Orthorhombic BAl2As2Sb from first principles

BAl2As2Sb was built from GaAl2As2Sb (Imm2; itself made from AlAs by substitution) by replacing Ga by B.

How was it computed?
We optimised the atoms and lattice with plane-wave PBEsol in VASP, keeping the symmetry. We then ran the hybrid HSE06@PBE (GPAW) and SCAN (GPAW) on the result. For comparison we relaxed it with the machine-learned potential MACE-MPA-0+D3(BJ).

Computing times, on virtual CPUs of a shared server
Method | k-points | One run
PBEsol (VASP) | 6×6×6 | not given
SCAN (GPAW) | 6×6×6 | 5.3 min on 2 CPUs
HSE06@PBE (GPAW) | 3×3×3 | 36 s on 2 CPUs
MACE-MPA-0+D3(BJ) | n/a | under 1 s on 1 CPU
One run is the wall time to compute the 6-atom cell from scratch, at fixed geometry with those k-points, plus any analysis of its bands, orbitals and charges, which differs between methods.

What does the calculation predict?
Property | Method and value
Band gap (eV) | PBEsol gives 0.73, HSE06@PBE gives 1.45, SCAN gives 1.06
Formation energy (eV/atom) | PBEsol gives −0.094, MACE-MPA-0+D3(BJ) gives −0.078
Volume per atom (Å³) | PBEsol gives 21.29, MACE-MPA-0+D3(BJ) gives 21.01
Mean static permittivity | PBEsol gives 12.6
Bulk modulus (GPa) | PBEsol gives 80, MACE-MPA-0+D3(BJ) gives 87
Harmonic-mean hole mass (m_e) | PBEsol gives 0.21

In PBEsol the gap is indirect; the valence edge is mainly As p and Sb p.

What is known of its stability?
At 0 K, PBEsol finds no imaginary vibration at the zone centre.

Where are the atoms?
The crystal is orthorhombic (Imm2). Its primitive cell in POSCAR format:
BAl2As2Sb
1.0
-3.8897 0 0
0 0 -5.6208
1.9448 -5.842 -2.8104
Al B As Sb
2 1 2 1
Direct
0.3276 0.685 0.6552
0.6724 0.3402 0.3448
0 0.9741 0
0.8493 0.9252 0.6985
0.1507 0.6237 0.3015
0.5 0.2019 0

Al has 3 As at 2.45 to 2.46 and 1 Sb at 2.67 Å; B has 2 As at 2.09 and 2 Sb at 2.33 Å.